Relaxed structures: Co2NiCuAl4

One point defect at a time was put into Co2NiCuAl4: Al vacancy (site 2 of 2); Cu-on-Ni antisite; N interstitial. The perfect cell has 32 atoms. Its lattice was held, and the atoms relaxed.

A neutral Al vacancy (site 2 of 2) in Co2NiCuAl4 (Amm2), 32-atom cell, relaxed in r2SCAN:
31
Lattice="-4.0801 5.624 0 4.0801 5.624 0 0 0 -8.2105" pbc="T T T"
Cu 0.007 5.618 -8.149
Cu 4.073 5.618 -8.149
Ni -2.04 2.815 -6.242
Ni 2.04 2.822 -6.191
Al 0.019 1.4 -6.137
Al -0.001 4.214 -6.12
Co -2.04 5.607 -6.149
Co 2.04 5.637 -6.134
Al -0.019 7.024 -6.137
Al 0.001 9.838 -6.12
Co 0.009 0.013 -4.115
Cu 0.161 2.724 -4.062
Al -2.04 4.232 -4.127
Al 2.04 4.288 -4.104
Co -0.009 5.637 -4.115
Al 2.04 7.044 -4.117
Cu -0.161 8.348 -4.062
Ni -2.04 5.642 -2.175
Al -0.005 4.214 -2.069
Ni 2.04 5.648 -2.101
Al 0.005 9.838 -2.069
Al 0.018 1.407 -2.039
Co -2.04 2.813 -2.028
Co 2.04 2.839 -2.013
Al -0.018 7.031 -2.039
Co 0.003 2.821 -0.01
Al -2.04 4.214 -0.025
Al 2.04 4.187 -0.001
Al -2.04 7.053 -0.01
Al 2.04 7.059 -0.009
Co -0.003 8.445 -0.01

A neutral Al vacancy (site 2 of 2) in Co2NiCuAl4 (Amm2), 32-atom cell, relaxed in PBEsol:
31
Lattice="-4.0747 5.6324 0 4.0747 5.6324 0 0 0 -8.1996" pbc="T T T"
Al 2.037 4.188 -8.196
Cu 0.01 5.624 -8.142
Cu 4.065 5.624 -8.142
Ni -2.037 2.822 -6.232
Ni 2.037 2.823 -6.163
Al 0.02 1.401 -6.133
Al 0 4.22 -6.108
Co -2.037 5.612 -6.144
Co 2.037 5.651 -6.13
Al -0.02 7.033 -6.133
Al 0 9.853 -6.108
Cu 0.198 2.708 -4.061
Al -2.037 4.233 -4.123
Al 2.037 4.311 -4.096
Co -4.057 5.655 -4.106
Co -0.017 5.655 -4.106
Al 2.037 7.06 -4.111
Cu -0.198 8.341 -4.061
Ni -2.037 5.654 -2.181
Al -0.006 4.218 -2.072
Ni 2.037 5.66 -2.089
Al 0.006 9.85 -2.072
Al 0.02 1.41 -2.033
Co -2.037 2.816 -2.03
Co 2.037 2.843 -2.016
Al -0.02 7.043 -2.033
Co 0.002 2.827 -0.007
Al -2.037 4.222 -0.029
Al -2.037 7.066 -0.008
Al 2.037 7.073 -0.008
Co -0.002 8.46 -0.007

A neutral Cu-on-Ni antisite in Co2NiCuAl4 (Amm2), 32-atom cell, relaxed in r2SCAN:
{"group": "Cmm2", "cell": {"a": 8.16, "b": 11.248, "c": 8.21}, "sites": [["Al", "4e", 0, 0.123, 0.5017], ["Al", "4e", 0, 0.1272, 0.0019], ["Al", "4e", 0, 0.3721, 0.9985], ["Al", "4e", 0, 0.3755, 0.5051], ["Al", "8f", 0.2465, 0.1262, 0.2483], ["Al", "8f", 0.2499, 0.1252, 0.7481], ["Co", "2a", 0, 0, 0.7485], ["Co", "2b", 0, 0.5, 0.7475], ["Co", "4c", 0.25, 0.25, 0.0016], ["Co", "4d", 0.25, 0.5, 0.502], ["Co", "4e", 0, 0.2517, 0.2465], ["Cu", "2b", 0, 0.5, 0.2599], ["Cu", "4c", 0.25, 0.25, 0.4923], ["Cu", "4d", 0.249, 0, 0.992], ["Ni", "2a", 0, 0, 0.2584], ["Ni", "4e", 0, 0.2491, 0.7585]]}

A neutral Cu-on-Ni antisite in Co2NiCuAl4 (Amm2), 32-atom cell, relaxed in PBEsol:
{"group": "Cmm2", "cell": {"a": 8.149, "b": 11.265, "c": 8.2}, "sites": [["Al", "4e", 0, 0.1228, 0.5017], ["Al", "4e", 0, 0.1274, 0.0019], ["Al", "4e", 0, 0.372, 0.9986], ["Al", "4e", 0, 0.3756, 0.5054], ["Al", "8f", 0.2465, 0.1262, 0.2481], ["Al", "8f", 0.2499, 0.1252, 0.748], ["Co", "2a", 0, 0, 0.7491], ["Co", "2b", 0, 0.5, 0.7482], ["Co", "4c", 0.25, 0.25, 0.0012], ["Co", "4d", 0.2499, 0.5, 0.5015], ["Co", "4e", 0, 0.2519, 0.2474], ["Cu", "2b", 0, 0.5, 0.2599], ["Cu", "4c", 0.25, 0.25, 0.4925], ["Cu", "4d", 0.2489, 0, 0.9922], ["Ni", "2a", 0, 0, 0.2578], ["Ni", "4e", 0, 0.249, 0.7579]]}

A neutral N interstitial in Co2NiCuAl4 (Amm2), 32-atom cell, relaxed in r2SCAN:
33
Lattice="-4.0801 5.624 0 4.0801 5.624 0 0 0 -8.2105" pbc="T T T"
Co 0.077 2.796 -8.202
Al 2.099 4.187 -8.198
Cu 0.073 5.624 -8.166
Al 2.099 7.061 -8.198
Co 0.077 8.452 -8.202
Al -1.976 4.179 -8.145
Cu -4.048 5.624 -8.099
Al -1.976 7.069 -8.145
Al -0.026 1.442 -6.165
Ni 2.007 2.795 -6.174
Co 1.997 5.624 -6.181
Ni 2.007 8.453 -6.174
Al -0.026 9.806 -6.165
Al -0.025 4.231 -6.125
Co -2.065 5.624 -6.096
Al -0.025 7.017 -6.125
Co 3.857 5.624 -4.344
Cu -0.056 2.824 -4.058
Al 1.98 4.207 -4.118
Co 0.008 5.624 -4.108
Al 1.98 7.041 -4.118
Cu -0.056 8.424 -4.058
Al -2.062 4.287 -4.028
Al -2.062 6.961 -4.028
N -3.145 5.624 -2.925
Ni 2.117 5.624 -2.112
Al 0.094 1.433 -1.983
Co -1.896 2.797 -1.991
Al 0.172 4.161 -2.038
Al 0.172 7.087 -2.038
Co -1.896 8.451 -1.991
Al 0.094 9.814 -1.983
Ni -1.609 5.624 -1.842

A neutral N interstitial in Co2NiCuAl4 (Amm2), 32-atom cell, relaxed in PBEsol:
33
Lattice="-4.0747 5.6324 0 4.0747 5.6324 0 0 0 -8.1996" pbc="T T T"
Co 0.073 2.798 -8.188
Al 2.092 4.19 -8.183
Cu 0.069 5.632 -8.155
Al 2.092 7.075 -8.183
Co 0.073 8.467 -8.188
Al -1.975 4.182 -8.137
Cu -4.045 5.632 -8.096
Al -1.975 7.083 -8.137
Al -0.029 1.444 -6.16
Ni 2.001 2.795 -6.158
Co 1.994 5.632 -6.172
Ni 2.001 8.47 -6.158
Al -0.029 9.821 -6.16
Al -0.025 4.238 -6.116
Co -2.063 5.632 -6.097
Al -0.025 7.027 -6.116
Co 3.861 5.632 -4.339
Cu -0.049 2.827 -4.053
Al 1.982 4.217 -4.11
Co 0.006 5.632 -4.096
Al 1.982 7.048 -4.11
Cu -0.049 8.438 -4.053
Al -2.054 4.289 -4.032
Al -2.054 6.976 -4.032
N -3.139 5.632 -2.924
Ni 2.121 5.632 -2.098
Al 0.091 1.441 -1.977
Co -1.894 2.8 -1.998
Al 0.173 4.168 -2.032
Al 0.173 7.097 -2.032
Co -1.894 8.465 -1.998
Al 0.091 9.824 -1.977
Ni -1.61 5.632 -1.844
